Relaxed structures: ScNi2Si2

One point defect at a time was put into ScNi2Si2: Ni-on-Si antisite; Sc vacancy. The perfect cell has 25 atoms. Its lattice was held, and the atoms relaxed.

A neutral Sc vacancy in ScNi2Si2 (I4/mmm), 25-atom cell, relaxed in PBE (Quantum ESPRESSO):
{"group": "I4/m", "cell": {"a": 8.531, "c": 9.611}, "sites": [["Ni", "4d", 0, 0.5, 0.25], ["Ni", "16i", 0.1016, 0.7975, 0.254], ["Sc", "8h", 0.1014, 0.301, 0.5], ["Si", "4e", 0, 0, 0.379], ["Si", "16i", 0.0968, 0.2948, 0.121]]}
